Relaxed structures: GePb2

Films of GePb2 with (100) faces were cut to different thicknesses. Each has the bulk's composition, and bare surfaces. The in-plane lattice was held at the bulk's, and all atoms relaxed.

The (100) surface of GePb2 (I-4m2), 4.7 Å film, relaxed in PBE:
12
Lattice="20.4434 0 0 0 4.6508 0 0 0 15.3255" pbc="T T F"
Pb 14.728 0 6.091
Pb 4.012 0 6.21
Ge 12.724 2.325 6.331
Ge 6.015 2.325 6.451
Pb 16.966 2.325 7.268
Pb 1.775 2.325 7.386
Pb 11.996 0 7.94
Pb 6.744 0 8.057
Ge 16.237 0 8.874
Ge 2.503 0 8.994
Pb 14.233 2.325 9.115
Pb 4.506 2.325 9.235

The (100) surface of GePb2 (I-4m2), 7.0 Å film, relaxed in PBE:
18
Lattice="20.4434 0 0 0 4.6508 0 0 0 17.6511" pbc="T T F"
Ge 6.661 2.325 6.097
Ge 13.251 2.325 6.142
Pb 8.147 0 6.796
Pb 14.728 0 6.816
Pb 0.148 2.325 7.034
Pb 2.189 0 7.135
Ge 4.339 0 8.826
Pb 10.386 0 8.826
Ge 16.608 0 8.826
Pb 6.119 2.325 8.826
Pb 12.612 2.325 8.826
Pb 18.127 2.325 8.826
Pb 2.189 0 10.516
Pb 0.148 2.325 10.617
Pb 14.728 0 10.835
Pb 8.147 0 10.855
Ge 13.251 2.325 11.509
Ge 6.661 2.325 11.554

The (100) surface of GePb2 (I-4m2), 9.3 Å film, relaxed in PBE:
24
Lattice="20.4434 0 0 0 4.6508 0 0 0 19.9767" pbc="T T F"
Pb 19.629 0 6.809
Pb 4.184 2.325 6.928
Ge 2.192 0 7.088
Ge 7.321 2.325 7.261
Pb 15.823 0 7.727
Ge 13.6 2.325 7.804
Pb 11.951 0 8.223
Pb 8.597 0 8.416
Pb 18.077 2.325 8.468
Pb 0.978 2.325 8.606
Pb 4.051 0 9.417
Ge 6.038 2.325 9.401
Ge 16.259 0 10.576
Pb 14.273 2.325 10.56
Pb 11.199 0 11.37
Pb 7.855 0 11.508
Pb 18.819 2.325 11.561
Pb 1.729 2.325 11.754
Ge 3.378 0 12.173
Pb 5.601 2.325 12.249
Ge 17.542 0 12.716
Ge 12.414 2.325 12.889
Pb 14.405 0 13.049
Pb 9.407 2.325 13.168
